Relaxed structures: Mo2Ir3Rh3

One point defect at a time was put into Mo2Ir3Rh3: Mo vacancy (site 2 of 2); Mo-on-Ir antisite; N interstitial. The perfect cell has 24 atoms. Its lattice was held, and the atoms relaxed.

A neutral Mo vacancy (site 2 of 2) in Mo2Ir3Rh3 (P-6m2), 24-atom cell, relaxed in r2SCAN:
{"group": "R32", "cell": {"a": 9.493, "c": 13.094}, "sites": [["Ir", "9d", 0, 0.498, 0], ["Ir", "18f", 0.0003, 0.4988, 0.3338], ["Mo", "6c", 0, 0, 0.3301], ["Mo", "9e", 0, 0.6659, 0.5], ["Rh", "9e", 0, 0.1673, 0.5], ["Rh", "18f", 0.0008, 0.1663, 0.1663]]}

A neutral Mo vacancy (site 2 of 2) in Mo2Ir3Rh3 (P-6m2), 24-atom cell, relaxed in PBEsol:
{"group": "R32", "cell": {"a": 9.45, "c": 13.037}, "sites": [["Ir", "9e", 0, 0.498, 0.5], ["Ir", "18f", 0.0001, 0.4987, 0.8337], ["Mo", "6c", 0, 0, 0.1697], ["Mo", "9d", 0, 0.6659, 0], ["Rh", "9d", 0, 0.1674, 0], ["Rh", "18f", 0.0007, 0.1661, 0.6663]]}

A neutral Mo-on-Ir antisite in Mo2Ir3Rh3 (P-6m2), 24-atom cell, relaxed in r2SCAN:
24
Lattice="2.7403 -4.7463 -4.3647 -5.4806 0 -4.3647 2.7403 4.7463 -4.3647" pbc="T T T"
Rh -1.37 -2.376 -8.73
Rh 1.376 -2.368 -8.724
Rh -2.741 0.006 -8.726
Mo 0.001 -0.001 -8.729
Rh 2.739 -0.008 -8.735
Rh -1.375 2.371 -8.733
Ir -0.008 -1.582 -6.552
Ir 1.378 0.8 -6.554
Ir 4.093 0.786 -6.556
Ir -1.374 -3.948 -6.542
Mo 1.359 -3.949 -6.547
Mo -2.738 -1.584 -6.547
Mo 2.734 -1.598 -6.548
Ir -4.1 0.796 -6.548
Ir -1.375 0.809 -6.538
Ir -2.744 3.153 -6.541
Mo 0.01 3.177 -6.546
Ir 2.741 3.153 -6.546
Rh -1.367 -2.372 -4.364
Rh 1.383 -2.372 -4.365
Rh -2.735 -0.011 -4.364
Rh 1.366 2.376 -4.365
Mo 0.005 0.001 -4.341
Mo 0.002 -0.005 -0.023

A neutral Mo-on-Ir antisite in Mo2Ir3Rh3 (P-6m2), 24-atom cell, relaxed in PBEsol:
24
Lattice="2.7279 -4.7248 -4.3455 -5.4558 0 -4.3455 2.7279 4.7248 -4.3455" pbc="T T T"
Rh -1.363 -2.365 -8.691
Rh 1.37 -2.358 -8.686
Rh -2.728 0.005 -8.688
Mo 0.001 0 -8.691
Rh 2.727 -0.007 -8.696
Rh -1.368 2.36 -8.694
Ir -1.366 -3.931 -6.514
Mo 1.352 -3.93 -6.518
Mo -2.726 -1.576 -6.518
Ir -0.006 -1.576 -6.523
Mo 2.722 -1.589 -6.519
Ir -4.083 0.792 -6.519
Ir -1.369 0.803 -6.51
Ir 1.372 0.796 -6.524
Ir 4.075 0.784 -6.526
Ir -2.731 3.139 -6.513
Ir 2.728 3.14 -6.517
Mo 0.009 3.163 -6.518
Rh -1.361 -2.362 -4.346
Rh 1.375 -2.362 -4.346
Rh -2.723 -0.01 -4.345
Mo 0.005 0 -4.327
Rh 1.36 2.365 -4.346
Mo 0.002 -0.004 -0.019

A neutral N interstitial in Mo2Ir3Rh3 (P-6m2), 24-atom cell, relaxed in r2SCAN:
25
Lattice="2.7403 -4.7463 -4.3647 -5.4806 0 -4.3647 2.7403 4.7463 -4.3647" pbc="T T T"
Ir -1.368 0.788 -10.909
Rh -1.403 -2.465 -8.806
Mo 0.084 0.058 -8.752
Rh 1.361 -2.359 -8.722
Rh 2.749 -0.009 -8.729
Rh -1.4 2.374 -8.727
N -1.371 -0.793 -7.621
Ir 1.372 -3.949 -6.552
Mo 2.721 -1.598 -6.576
Ir -4.095 0.785 -6.555
Ir 1.399 0.839 -6.558
Mo -0.017 3.158 -6.554
Ir -1.344 -3.961 -6.548
Mo -2.829 -1.635 -6.525
Ir 0.11 -1.62 -6.473
Ir -1.353 0.903 -6.466
Ir -2.736 3.165 -6.549
Rh -1.378 -2.365 -4.368
Rh 1.35 -2.42 -4.356
Mo -5.462 0.004 -4.36
Rh -2.739 -0.013 -4.364
Rh 2.641 0.006 -4.443
Rh 1.361 2.38 -4.361
Mo 0.022 0.022 -4.339
Ir -0.005 -1.577 -2.186

A neutral N interstitial in Mo2Ir3Rh3 (P-6m2), 24-atom cell, relaxed in PBEsol:
25
Lattice="2.7279 -4.7248 -4.3455 -5.4558 0 -4.3455 2.7279 4.7248 -4.3455" pbc="T T T"
Rh -1.39 -2.453 -8.759
Rh 1.359 -2.35 -8.684
Rh 2.737 -0.008 -8.691
Mo 0.081 0.054 -8.714
Rh -1.39 2.365 -8.688
N -1.368 -0.791 -7.6
Ir -1.339 -3.944 -6.52
Ir 1.364 -3.932 -6.522
Mo -2.811 -1.624 -6.494
Ir 0.101 -1.613 -6.451
Mo 2.712 -1.588 -6.545
Ir -4.08 0.784 -6.526
Ir 1.392 0.831 -6.528
Ir 4.092 0.786 -6.518
Ir -2.724 3.149 -6.521
Mo -0.014 3.146 -6.523
Ir -1.351 0.89 -6.443
Rh 2.634 0.014 -4.415
Rh -1.37 -2.355 -4.348
Rh 1.345 -2.404 -4.339
Mo -5.441 0.002 -4.342
Rh -2.728 -0.012 -4.343
Mo 0.019 0.019 -4.321
Rh 1.356 2.368 -4.342
Ir -0.005 -1.573 -2.175
